Computed properties of CdSnS (P3m1)

This crystal was derived from HgSnS (P3m1) by replacing Hg by Cd.

r2SCAN: meta-GGA DFT (VASP), gave the structure
PBEsol: plane-wave DFT (Quantum ESPRESSO), relaxed for itself
RPA@r2SCAN: random-phase approximation (VASP), at the r2SCAN geometry

Computing times, on virtual CPUs of a shared AMD EPYC server
Method | k-points | One run
r2SCAN (VASP) | 11×11×7 | not given
r2SCAN (GPAW) | 11×11×7 | 3.1 min on 4 CPUs
PBEsol (Quantum ESPRESSO) | 11×11×7 | not given
TASK (VASP) | 11×11×7 | not given
MS2 (GPAW) | 11×11×7 | 2.3 min on 6 CPUs
HSEsol (VASP) | 6×6×4 | not given
RPA@r2SCAN (VASP) | n/a | not given
One run is the wall time to compute the 3-atom cell from scratch, at fixed geometry with those k-points, plus any analysis of its bands, orbitals and charges, which differs between methods. The RPA's time for a cell covers about twenty starts of its program, on the primitive cell and several k-meshes, which count as one run.

The formation energy's elemental references include the S8 molecule. The RPA's numerical error is about 5 meV per atom in a crystal with a clear gap and 15 in one without, or at times three times that, so it doesn't resolve smaller differences. The Fermi velocity is from interpolated bands, which at times puts it 10 to 20% too low. The density of states is a broadened average over interpolated bands, and can be 20% or more from the value at the Fermi level itself.

data_CdSnS
_symmetry_space_group_name_H-M 'P3m1'
_symmetry_Int_Tables_number 156
_cell_length_a 3.894
_cell_length_b 3.894
_cell_length_c 5.461
_cell_angle_alpha 90
_cell_angle_beta 90
_cell_angle_gamma 120
loop_
_atom_site_label
_atom_site_fract_x
_atom_site_fract_y
_atom_site_fract_z
S1 0.6667 0.3333 0.6648
Sn1 0.3333 0.6667 0.3471
Cd1 0 0 0.961

Property | Method and value
Formation energy (eV/atom) | r2SCAN gives −0.207, PBEsol gives −0.228, RPA@r2SCAN gives −0.243
Volume per atom (Å³) | r2SCAN gives 23.90, PBEsol gives 22.74
Density of states at E_F (states/eV per atom) | r2SCAN gives 0.31, PBEsol gives 0.33
Mean Fermi velocity (10⁵ m/s) | r2SCAN gives 7.4, PBEsol gives 7.9

It has no band gap in r2SCAN. The hybrid HSE06 in the program VASP has no result, as its relaxation didn't settle in 14 steps. The machine-learned potential PET-OMat-S has no result, as it relaxes the parent to another structure.